Cu2NiWO6 (R3)

The starting structure is that of Mn2FeWO6 (R3), with Fe replaced by Ni and Mn replaced by Cu.

VASP relaxed the cell in PBEsol, with PBE PAW potentials (O, Ni, Cu, W_sv), a 520 eV cutoff, Gaussian smearing of 0.1 eV. That geometry also served for PBE+U (GPAW; U = 5.0 eV on Cu 3d, U = 6.2 eV on Ni 3d). A copy was also relaxed with the machine-learned potential PET-OMat-S.

Computing times, on virtual CPUs of a shared server
Method | k-points | One run
PBEsol (VASP) | 7×7×7 | not given
PBE+U (GPAW) | 7×7×7 | 6.3 min on 6 CPUs
r2SCAN (Quantum ESPRESSO) | 7×7×7 | not given
PET-OMat-S | n/a | under 1 s on 1 CPU
One run is the wall time to compute the 10-atom cell from scratch, at fixed geometry with those k-points, plus any analysis of its bands, orbitals and charges, which differs between methods.

The density of states is a broadened average over interpolated bands, and can be 20% or more from the value at the Fermi level itself. PBEsol often misses the gap of magnetic compounds like this one. The spins were started parallel, and another order may lie lower. A review of the runs doubts the spin moment per atom, band gap and density of states from r2SCAN (Quantum ESPRESSO), as the run may have ended in a false, metastable or unconverged electronic or spin state.

data_Cu2NiWO6
_symmetry_space_group_name_H-M 'R3'
_symmetry_Int_Tables_number 146
_cell_length_a 5.048
_cell_length_b 5.048
_cell_length_c 13.8
_cell_angle_alpha 90
_cell_angle_beta 90
_cell_angle_gamma 120
loop_
_atom_site_label
_atom_site_fract_x
_atom_site_fract_y
_atom_site_fract_z
O1 0.6491 0.0248 0.2324
O2 0.0285 0.3352 0.064
Ni1 0 0 0.4968
Cu1 0 0 0.7946
Cu2 0 0 0.2868
W1 0 0 0.9963

Property | PBEsol | PBE+U | PET-OMat-S
Formation energy (eV/atom) | −1.173 | n/a | n/a
Spin moment per atom (μB) | 0.40 | 0.40 | n/a
Volume per atom (Å³) | 10.15 | n/a | 10.76
Density of states at E_F (states/eV per atom) | 0.45 | 0.32 | n/a

It has no band gap in PBEsol, and the states at the Fermi level are mainly Cu d and O p. r2SCAN in the program Quantum ESPRESSO disagrees on the density of states at E_F, giving 0.94 states/eV per atom. Local-orbital LDA in the program SIESTA has no result, as its relaxation didn't settle in 14 steps.

At 0 K, PET-OMat-S finds it unstable, with imaginary vibration at the zone centre (down to 84i cm⁻¹).